Relaxed structures: SnO2

In SnO2, a fraction x of the Sn atoms was replaced by Hf. Every composition used one cell of 12 atoms with 4 of these sites, and the atoms and the lattice relaxed.

HfSnO4 (I41md), relaxed in PBEsol (VASP):
{"group": "I4_1md", "cell": {"a": 6.78, "c": 6.432}, "sites": [["Hf", "4a", 0, 0, 0.7522], ["O", "8b", 0, 0.1946, 0.5], ["O", "8b", 0, 0.1955, 0.9998], ["Sn", "4a", 0, 0, 0.2481]]}

Hf3SnO8 (Immm), relaxed in PBEsol (VASP):
{"group": "Immm", "cell": {"a": 6.404, "b": 6.779, "c": 6.818}, "sites": [["Hf", "2d", 0, 0.5, 0], ["Hf", "4e", 0.2484, 0, 0], ["O", "4g", 0, 0.1947, 0], ["O", "4h", 0, 0.3055, 0.5], ["O", "8m", 0.2498, 0, 0.3044], ["Sn", "2c", 0, 0, 0.5]]}

HfO2 (P42/mnm), relaxed in PBEsol (VASP):
{"group": "P4_2/mnm", "cell": {"a": 4.811, "c": 3.198}, "sites": [["Hf", "2a", 0, 0, 0], ["O", "4f", 0.1949, 0.8051, 0.5]]}
